Relaxed structures: Mg2HfIn

In Mg2HfIn, every In atom was replaced by Al, Ga or Pb. Each began in the structure of Mg2HfIn, and the atoms and the lattice relaxed within its symmetry.

Mg2HfIn (P4/mmm), relaxed in r2SCAN (our DFT code):
{"group": "P4/mmm", "cell": {"a": 4.325, "c": 4.495}, "sites": [["Hf", "1a", 0, 0, 0], ["In", "1c", 0.5, 0.5, 0], ["Mg", "2e", 0, 0.5, 0.5]]}

Mg2HfIn (P4/mmm), relaxed in PBEsol (Quantum ESPRESSO):
{"group": "P4/mmm", "cell": {"a": 4.294, "c": 4.476}, "sites": [["Hf", "1a", 0, 0, 0], ["In", "1c", 0.5, 0.5, 0], ["Mg", "2e", 0, 0.5, 0.5]]}

Mg2HfIn (P4/mmm), relaxed in SCAN+rVV10 (VASP):
{"group": "P4/mmm", "cell": {"a": 4.281, "c": 4.477}, "sites": [["Hf", "1a", 0, 0, 0], ["In", "1c", 0.5, 0.5, 0], ["Mg", "2e", 0, 0.5, 0.5]]}

Mg2HfIn (P4/mmm), relaxed in HSE06 (our DFT code):
{"group": "P4/mmm", "cell": {"a": 4.328, "c": 4.514}, "sites": [["Hf", "1a", 0, 0, 0], ["In", "1c", 0.5, 0.5, 0], ["Mg", "2e", 0, 0.5, 0.5]]}

Mg2HfIn (P4/mmm), relaxed in HSEsol (our DFT code):
{"group": "P4/mmm", "cell": {"a": 4.29, "c": 4.48}, "sites": [["Hf", "1a", 0, 0, 0], ["In", "1c", 0.5, 0.5, 0], ["Mg", "2e", 0, 0.5, 0.5]]}

Mg2HfAl (P4/mmm), relaxed in PBEsol (Quantum ESPRESSO):
{"group": "P4/mmm", "cell": {"a": 4.154, "c": 4.472}, "sites": [["Al", "1c", 0.5, 0.5, 0], ["Hf", "1a", 0, 0, 0], ["Mg", "2e", 0, 0.5, 0.5]]}

Mg2HfAl (P4/mmm), relaxed in SCAN+rVV10 (VASP):
{"group": "P4/mmm", "cell": {"a": 4.145, "c": 4.47}, "sites": [["Al", "1c", 0.5, 0.5, 0], ["Hf", "1a", 0, 0, 0], ["Mg", "2e", 0, 0.5, 0.5]]}

Mg2HfAl (P4/mmm), relaxed in HSE06 (our DFT code):
{"group": "P4/mmm", "cell": {"a": 4.174, "c": 4.511}, "sites": [["Al", "1c", 0.5, 0.5, 0], ["Hf", "1a", 0, 0, 0], ["Mg", "2e", 0, 0.5, 0.5]]}

Mg2HfAl (P4/mmm), relaxed in HSEsol (our DFT code):
{"group": "P4/mmm", "cell": {"a": 4.146, "c": 4.482}, "sites": [["Al", "1c", 0.5, 0.5, 0], ["Hf", "1a", 0, 0, 0], ["Mg", "2e", 0, 0.5, 0.5]]}

Mg2HfGa (P4/mmm), relaxed in PBEsol (Quantum ESPRESSO):
{"group": "P4/mmm", "cell": {"a": 4.108, "c": 4.445}, "sites": [["Ga", "1c", 0.5, 0.5, 0], ["Hf", "1a", 0, 0, 0], ["Mg", "2e", 0, 0.5, 0.5]]}

Mg2HfGa (P4/mmm), relaxed in SCAN+rVV10 (VASP):
{"group": "P4/mmm", "cell": {"a": 4.096, "c": 4.444}, "sites": [["Ga", "1c", 0.5, 0.5, 0], ["Hf", "1a", 0, 0, 0], ["Mg", "2e", 0, 0.5, 0.5]]}

Mg2HfGa (P4/mmm), relaxed in HSE06 (our DFT code):
{"group": "P4/mmm", "cell": {"a": 4.141, "c": 4.483}, "sites": [["Ga", "1c", 0.5, 0.5, 0], ["Hf", "1a", 0, 0, 0], ["Mg", "2e", 0, 0.5, 0.5]]}

Mg2HfGa (P4/mmm), relaxed in HSEsol (our DFT code):
{"group": "P4/mmm", "cell": {"a": 4.104, "c": 4.453}, "sites": [["Ga", "1c", 0.5, 0.5, 0], ["Hf", "1a", 0, 0, 0], ["Mg", "2e", 0, 0.5, 0.5]]}

Mg2HfPb (P4/mmm), relaxed in PBEsol (Quantum ESPRESSO):
{"group": "P4/mmm", "cell": {"a": 4.363, "c": 4.493}, "sites": [["Hf", "1a", 0, 0, 0], ["Mg", "2e", 0, 0.5, 0.5], ["Pb", "1c", 0.5, 0.5, 0]]}

Mg2HfPb (P4/mmm), relaxed in SCAN+rVV10 (VASP):
{"group": "P4/mmm", "cell": {"a": 4.346, "c": 4.461}, "sites": [["Hf", "1a", 0, 0, 0], ["Mg", "2e", 0, 0.5, 0.5], ["Pb", "1c", 0.5, 0.5, 0]]}

Mg2HfPb (P4/mmm), relaxed in HSE06 (our DFT code):
{"group": "P4/mmm", "cell": {"a": 4.386, "c": 4.519}, "sites": [["Hf", "1a", 0, 0, 0], ["Mg", "2e", 0, 0.5, 0.5], ["Pb", "1c", 0.5, 0.5, 0]]}

Mg2HfPb (P4/mmm), relaxed in HSEsol (our DFT code):
{"group": "P4/mmm", "cell": {"a": 4.348, "c": 4.485}, "sites": [["Hf", "1a", 0, 0, 0], ["Mg", "2e", 0, 0.5, 0.5], ["Pb", "1c", 0.5, 0.5, 0]]}

Mg2HfAl (P4/mmm), held on the lattice of Mg2HfIn, relaxed in r2SCAN (our DFT code):
{"group": "P4/mmm", "cell": {"a": 4.325, "c": 4.495}, "sites": [["Al", "1c", 0.5, 0.5, 0], ["Hf", "1a", 0, 0, 0], ["Mg", "2e", 0, 0.5, 0.5]]}

Mg2HfAl (P4/mmm), held on the lattice of Mg2HfIn, relaxed in PBEsol (Quantum ESPRESSO):
{"group": "P4/mmm", "cell": {"a": 4.294, "c": 4.476}, "sites": [["Al", "1c", 0.5, 0.5, 0], ["Hf", "1a", 0, 0, 0], ["Mg", "2e", 0, 0.5, 0.5]]}

Mg2HfAl (P4/mmm), held on the lattice of Mg2HfIn, relaxed in SCAN+rVV10 (VASP):
{"group": "P4/mmm", "cell": {"a": 4.281, "c": 4.477}, "sites": [["Al", "1c", 0.5, 0.5, 0], ["Hf", "1a", 0, 0, 0], ["Mg", "2e", 0, 0.5, 0.5]]}

Mg2HfAl (P4/mmm), held on the lattice of Mg2HfIn, relaxed in HSE06 (our DFT code):
{"group": "P4/mmm", "cell": {"a": 4.328, "c": 4.514}, "sites": [["Al", "1c", 0.5, 0.5, 0], ["Hf", "1a", 0, 0, 0], ["Mg", "2e", 0, 0.5, 0.5]]}

Mg2HfAl (P4/mmm), held on the lattice of Mg2HfIn, relaxed in HSEsol (our DFT code):
{"group": "P4/mmm", "cell": {"a": 4.29, "c": 4.48}, "sites": [["Al", "1c", 0.5, 0.5, 0], ["Hf", "1a", 0, 0, 0], ["Mg", "2e", 0, 0.5, 0.5]]}
